Relaxed structures: Ga2PSb

One point defect at a time was put into Ga2PSb: Ga-on-P antisite; P-on-Ga antisite. The perfect cell has 32 atoms. Its lattice was held, and the atoms relaxed.

A neutral Ga-on-P antisite in Ga2PSb (P-4m2), 32-atom cell, spin-polarized, relaxed in PBE (VASP):
{"group": "I-42m", "cell": {"a": 11.704, "c": 11.757}, "sites": [["Ga", "2b", 0, 0, 0.5], ["Ga", "8i", 0.1211, 0.1211, 0.1151], ["Ga", "8i", 0.1333, 0.1333, 0.6031], ["Ga", "16j", 0.1236, 0.3742, 0.8882], ["P", "2a", 0, 0, 0], ["P", "4c", 0, 0.5, 0], ["P", "8i", 0.2425, 0.2425, 0.9994], ["Sb", "16j", 0.0018, 0.249, 0.7462]]}

A neutral P-on-Ga antisite in Ga2PSb (P-4m2), 32-atom cell, relaxed in PBE (VASP):
{"group": "Fmm2", "cell": {"a": 16.552, "b": 16.552, "c": 11.757}, "sites": [["Ga", "4a", 0, 0, 0.01], ["Ga", "8b", 0.25, 0.25, 0.0134], ["Ga", "8c", 0, 0.2493, 0.0146], ["Ga", "8d", 0.2406, 0, 0.0139], ["Ga", "16e", 0.1252, 0.1229, 0.2395], ["Ga", "16e", 0.1268, 0.1239, 0.732], ["P", "4a", 0, 0, 0.5248], ["P", "8d", 0.1197, 0, 0.1259], ["P", "8d", 0.1365, 0, 0.6179], ["P", "16e", 0.1247, 0.2484, 0.1262], ["Sb", "8c", 0, 0.1207, 0.3816], ["Sb", "8c", 0, 0.1254, 0.8693], ["Sb", "16e", 0.2486, 0.1246, 0.8753]]}
